Relaxed structures: CaMn2Sb2

In CaMn2Sb2, every Mn atom was replaced by Mg or Cd. Each began in the structure of CaMn2Sb2, and the atoms and the lattice relaxed within its symmetry.

CaMn2Sb2 (P-3m1), spin-polarized, relaxed in PBEsol (GPAW):
{"group": "P-3m1", "cell": {"a": 4.337, "c": 7.373}, "sites": [["Ca", "1a", 0, 0, 0], ["Mn", "2d", "1/3", "2/3", 0.3906], ["Sb", "2d", "1/3", "2/3", 0.7414]]}

CaMn2Sb2 (P-3m1), spin-polarized, relaxed in r2SCAN (VASP):
{"group": "P-3m1", "cell": {"a": 4.526, "c": 7.465}, "sites": [["Ca", "1a", 0, 0, 0], ["Mn", "2d", "1/3", "2/3", 0.3813], ["Sb", "2d", "1/3", "2/3", 0.7457]]}

CaCd2Sb2 (P-3m1), held on the lattice of CaMn2Sb2, relaxed in PBE (VASP):
{"group": "P-3m1", "cell": {"a": 4.458, "c": 7.46}, "sites": [["Ca", "1a", 0, 0, 0], ["Cd", "2d", "1/3", "2/3", 0.377], ["Sb", "2d", "1/3", "2/3", 0.772]]}

CaCd2Sb2 (P-3m1), held on the lattice of CaMn2Sb2, relaxed in PBEsol (GPAW):
{"group": "P-3m1", "cell": {"a": 4.338, "c": 7.373}, "sites": [["Ca", "1a", 0, 0, 0], ["Cd", "2d", "1/3", "2/3", 0.3804], ["Sb", "2d", "1/3", "2/3", 0.7717]]}

CaCd2Sb2 (P-3m1), held on the lattice of CaMn2Sb2, relaxed in r2SCAN (VASP):
{"group": "P-3m1", "cell": {"a": 4.525, "c": 7.463}, "sites": [["Ca", "1a", 0, 0, 0], ["Cd", "2d", "1/3", "2/3", 0.3738], ["Sb", "2d", "1/3", "2/3", 0.7674]]}
